Computed properties of AlIn2GaTe2SeS (Cm)

AlIn2GaTe2SeS was built from In3GaTe2Se2 (Cm; itself made from InSe by substitution) by replacing 50% of the Se by S in an ordered pattern, then replacing 33.3% of the In by Al in an ordered pattern.

Our DFT code relaxed the cell in r2SCAN+D3(BJ), with our DFT code's soft PAW datasets, plane waves to 500 eV, Gaussian smearing of 0.02 eV. A copy was also relaxed with the hybrid HSE06+D3(BJ) (our DFT code) and rVV10 (our DFT code).

Computing times, on virtual CPUs of a shared AMD EPYC server
Method | k-points | One run
r2SCAN+D3(BJ) (our DFT code) | 6×4×6 | 2.1 min on 1 CPU
r2SCAN+D3(BJ) (VASP) | 6×4×6 | not given
rVV10 (our DFT code) | 6×4×6 | 1.7 min on 1 CPU
OFR2 (VASP) | 6×4×6 | not given
LAK (VASP) | 6×4×6 | not given
HISS (our DFT code) | 3×2×3 | 65 s on 1 CPU
HSE06+D3(BJ) (our DFT code) | 4×3×4 | 88 s on 2 CPUs
One run is the wall time to compute the 8-atom cell from scratch, at fixed geometry with those k-points, plus any analysis of its bands, orbitals and charges, which differs between methods. Semilocal runs correct the energies, forces and stresses of HSE06+D3(BJ) (our DFT code) for a coarse k-mesh, and a single run's time leaves them out.

Spin-orbit coupling is left out of the properties listed below, though the crystal holds Te. The formation energy's elemental references include the S8 molecule. HSE06+D3(BJ) (our DFT code): In tests on layered crystals, this functional made a layer's own lattice about 1% too small, and put the layers about 3% too close. The HSE06+D3(BJ) k-mesh is coarse, which can put its gap about 0.05 eV off.

The crystal is monoclinic (Cm). Its primitive cell in POSCAR format:
AlIn2GaTe2SeS
1.0
0 3.9745 0
6.9283 0 0.0829
-1.6374 -1.9872 -8.8488
Ga S Se Al In Te
1 1 1 1 2 2
Direct
0.151 0.0634 0.3019
0.46 0.8175 0.9199
0.7169 0.9485 0.4338
0.0074 0.9848 0.0148
0.6631 0.5714 0.3262
0.5084 0.4905 0.0169
0.9234 0.2625 0.8469
0.2429 0.4192 0.4857

Property | r2SCAN+D3(BJ) | HSE06+D3(BJ) | rVV10
Band gap (eV) | 1.20 | 1.40 | 0.50
Formation energy (eV/atom) | −0.568 | −0.516 | −0.453
Volume per atom (Å³) | 30.39 | 28.71 | 31.32
Bulk modulus (GPa) | n/a | 30 | 25

In r2SCAN+D3(BJ) the gap is indirect. The hybrid HISS in our DFT code disagrees on the band gap, giving 1.79 eV.

At 0 K, r2SCAN+D3(BJ) finds no imaginary vibration at the zone centre. Its r2SCAN+D3(BJ) energy of mixing from In3GaTe2SeS and Al3GaTe2SeS in the Cm structure is +3 meV/atom.